Relaxed structures: CrP

Films of CrP with (100) faces were cut to different thicknesses. Each has the bulk's composition, and bare surfaces. The in-plane lattice was held at the bulk's, and all atoms relaxed.

The (100) surface of CrP (Pnma), 10.7 Å film, spin-polarized, relaxed in PBE (VASP) (doubtful):
16
Lattice="3.0605 0 0 0 5.9399 0 0 0 22.9466" pbc="T T F"
P 2.295 0.385 6.553
Cr 0.765 1.885 7.518
Cr 2.295 4.112 7.494
P 0.765 5.595 8.406
P 2.295 2.56 9.187
Cr 2.295 4.778 10.086
Cr 0.765 1.109 10.178
P 0.765 3.335 11.119
P 2.295 0.365 11.828
Cr 2.295 4.079 12.768
Cr 0.765 1.808 12.861
P 0.765 5.53 13.759
P 2.295 2.625 14.54
Cr 2.295 4.855 15.429
Cr 0.765 1.142 15.453
P 0.765 3.355 16.393
